Relaxed structures: Co

In pure Co, every Co atom was replaced by Ru, Rh or Pt. Each began in the structure of Co, and the atoms and the lattice relaxed within its symmetry.

Co (Fm-3m), spin-polarized, relaxed in PBE+rVV10L (VASP):
{"group": "Fm-3m", "cell": {"a": 3.502}, "sites": [["Co", "4a", 0, 0, 0]]}

Ru (Fm-3m), relaxed in PBE+rVV10L (VASP):
{"group": "Fm-3m", "cell": {"a": 3.799}, "sites": [["Ru", "4a", 0, 0, 0]]}

Ru (Fm-3m), relaxed in PBE (CP2K):
{"group": "Fm-3m", "cell": {"a": 3.822}, "sites": [["Ru", "4a", 0, 0, 0]]}

Rh (Fm-3m), relaxed in PBE+rVV10L (VASP):
{"group": "Fm-3m", "cell": {"a": 3.815}, "sites": [["Rh", "4a", 0, 0, 0]]}

Pt (Fm-3m), relaxed in PBE+rVV10L (VASP):
{"group": "Fm-3m", "cell": {"a": 3.955}, "sites": [["Pt", "4a", 0, 0, 0]]}
